Crystal record: Zn4SSePoTe (I-4)

This crystal was modelled from Cd4SSeTe2 (I-42m) by replacing Cd by Zn, then replacing 50% of the Te by Po in an ordered pattern.

Structure relaxed by PBEsol in the program VASP. Also run on that structure: the hybrid HSE06 (VASP). Relaxed separately: the machine-learned potential PET-MAD-S 1.6.

Computing times, on virtual CPUs of a shared Intel Xeon server
Method | k-points | One run
PBEsol (VASP) | 6×6×6 | 4 min on 1 CPU
r2SCAN (VASP) | 6×6×6 | 2.5 min on 12 CPUs
TASK (VASP) | 6×6×6 | 2.9 min on 6 CPUs
M05-2X (VASP) | 3×3×3 | 3 min on 16 CPUs
HSE06 (VASP) | 3×3×3 | 3.7 min on 16 CPUs
PET-MAD-S 1.6 | n/a | under 1 s on 1 CPU
One run is the wall time to compute the 8-atom cell from scratch, at fixed geometry with those k-points, plus any analysis of its bands, orbitals and charges, which differs between methods. Semilocal runs correct the energies, forces and stresses of HSE06 (VASP) for a coarse k-mesh, and a single run's time leaves them out.

Spin-orbit coupling is left out of the properties listed below, though the crystal holds Te. The formation energy's elemental references include the S8 molecule. Spin-orbit coupling splits the 6p bands of Po by 2 eV or more, so the gaps, masses and densities of states of a method without it are rough. The HSE06 k-mesh is coarse, which can put its gap about 0.1 eV off.

Band gap (eV): PBEsol gives 0.51, HSE06 gives 1.52
Formation energy (eV/atom): PBEsol gives −0.454, PET-MAD-S 1.6 gives −0.643
Volume per atom (Å³): PBEsol gives 24.85, PET-MAD-S 1.6 gives 25.38
Bulk modulus (GPa): PBEsol gives 57, PET-MAD-S 1.6 gives 54

In PBEsol the gap is direct. M05-2X typically makes a semiconductor's gap 2.1 eV too wide. The hybrid M05-2X in the program VASP disagrees on the band gap, giving 3.81 eV.

At 0 K, PBEsol finds no imaginary vibration at the zone centre.

data_Zn4SSePoTe
_symmetry_space_group_name_H-M 'I-4'
_symmetry_Int_Tables_number 82
_cell_length_a 5.845
_cell_length_b 5.845
_cell_length_c 11.64
_cell_angle_alpha 90
_cell_angle_beta 90
_cell_angle_gamma 90
loop_
_atom_site_label
_atom_site_fract_x
_atom_site_fract_y
_atom_site_fract_z
S1 0 0 0.5
Se1 0 0 0
Zn1 0.254 0.2644 0.1103
Po1 0.5 0 0.25
Te1 0 0.5 0.25